Relaxed structures: Cs2KRhCl6

In Cs2KRhCl6, every K atom was replaced by Na, Rb or Ag. Each began in the structure of Cs2KRhCl6, and the atoms and the lattice relaxed within its symmetry.

Cs2KRhCl6 (Fm-3m), relaxed in WC (SIESTA):
{"group": "Fm-3m", "cell": {"a": 10.514}, "sites": [["Cl", "24e", 0, 0, 0.2778], ["Cs", "8c", 0.25, 0.25, 0.25], ["K", "4a", 0, 0, 0], ["Rh", "4b", 0, 0, 0.5]]}

Cs2NaRhCl6 (Fm-3m), relaxed in r2SCAN (our DFT code):
{"group": "Fm-3m", "cell": {"a": 10.307}, "sites": [["Cl", "24e", 0, 0, 0.2705], ["Cs", "8c", 0.25, 0.25, 0.25], ["Na", "4a", 0, 0, 0], ["Rh", "4b", 0, 0, 0.5]]}

Cs2NaRhCl6 (Fm-3m), relaxed in WC (SIESTA):
{"group": "Fm-3m", "cell": {"a": 10.198}, "sites": [["Cl", "24e", 0, 0, 0.27], ["Cs", "8c", 0.25, 0.25, 0.25], ["Na", "4a", 0, 0, 0], ["Rh", "4b", 0, 0, 0.5]]}

Cs2RbRhCl6 (Fm-3m), relaxed in PBEsol (our DFT code):
{"group": "Fm-3m", "cell": {"a": 10.697}, "sites": [["Cl", "24e", 0, 0, 0.2828], ["Cs", "8c", 0.25, 0.25, 0.25], ["Rb", "4a", 0, 0, 0], ["Rh", "4b", 0, 0, 0.5]]}

Cs2RbRhCl6 (Fm-3m), relaxed in WC (SIESTA):
{"group": "Fm-3m", "cell": {"a": 10.697}, "sites": [["Cl", "24e", 0, 0, 0.2818], ["Cs", "8c", 0.25, 0.25, 0.25], ["Rb", "4a", 0, 0, 0], ["Rh", "4b", 0, 0, 0.5]]}

Cs2AgRhCl6 (Fm-3m), relaxed in WC (SIESTA):
{"group": "Fm-3m", "cell": {"a": 10.048}, "sites": [["Ag", "4a", 0, 0, 0], ["Cl", "24e", 0, 0, 0.2646], ["Cs", "8c", 0.25, 0.25, 0.25], ["Rh", "4b", 0, 0, 0.5]]}

Cs2AgRhCl6 (Fm-3m), held on the lattice of Cs2KRhCl6, relaxed in r2SCAN (our DFT code):
{"group": "Fm-3m", "cell": {"a": 10.648}, "sites": [["Ag", "4a", 0, 0, 0], ["Cl", "24e", 0, 0, 0.2732], ["Cs", "8c", 0.25, 0.25, 0.25], ["Rh", "4b", 0, 0, 0.5]]}

Cs2AgRhCl6 (Fm-3m), held on the lattice of Cs2KRhCl6, relaxed in PBEsol (our DFT code):
{"group": "Fm-3m", "cell": {"a": 10.522}, "sites": [["Ag", "4a", 0, 0, 0], ["Cl", "24e", 0, 0, 0.2726], ["Cs", "8c", 0.25, 0.25, 0.25], ["Rh", "4b", 0, 0, 0.5]]}

Cs2AgRhCl6 (Fm-3m), held on the lattice of Cs2KRhCl6, relaxed in WC (SIESTA):
{"group": "Fm-3m", "cell": {"a": 10.513}, "sites": [["Ag", "4a", 0, 0, 0], ["Cl", "24e", 0, 0, 0.2716], ["Cs", "8c", 0.25, 0.25, 0.25], ["Rh", "4b", 0, 0, 0.5]]}
